Relaxed structures: Ta2WMo2

Films of Ta2WMo2 with (100) faces were cut to different thicknesses. Each has the bulk's composition, and bare surfaces. Indices refer to the conventional cell of the ordered crystal (C2/m). The in-plane lattice was held at the bulk's, and all atoms relaxed.

The (100) surface of Ta2WMo2 (C2/m), 6.5 Å film, relaxed in PBE (Quantum ESPRESSO):
5
Lattice="4.5258 0 0 0 2.8159 0 0 0 18.2551" pbc="T T F"
Mo 2.263 1.295 6.671
Ta 0 2.331 7.772
W 2.263 0.464 9.128
Ta 0 1.413 10.483
Mo 2.263 2.448 11.584

The (100) surface of Ta2WMo2 (C2/m), 13.1 Å film, relaxed in PBE (Quantum ESPRESSO):
10
Lattice="4.5258 0 0 0 2.8159 0 0 0 24.7998" pbc="T T F"
Mo 2.263 1.253 6.69
Ta 0 2.298 7.762
W 2.263 0.456 9.118
Ta 0 1.389 10.457
Mo 2.263 2.364 11.761
Mo 0 0.435 13.039
Ta 2.263 1.41 14.342
W 0 2.343 15.682
Ta 2.263 0.501 17.038
Mo 0 1.546 18.11

The (100) surface of Ta2WMo2 (C2/m), 19.6 Å film, relaxed in PBE (Quantum ESPRESSO):
15
Lattice="4.5258 0 0 0 2.8159 0 0 0 31.3445" pbc="T T F"
Mo 2.263 1.276 6.689
Ta 0 2.313 7.767
W 2.263 0.471 9.118
Ta 0 1.395 10.449
Mo 2.263 2.357 11.762
Mo 0 0.427 13.042
Ta 2.263 1.401 14.337
W 0 2.335 15.672
Ta 2.263 0.454 17.008
Mo 0 1.427 18.303
Mo 2.263 2.313 19.582
Ta 0 0.46 20.895
W 2.263 1.384 22.227
Ta 0 2.358 23.578
Mo 2.263 0.579 24.656
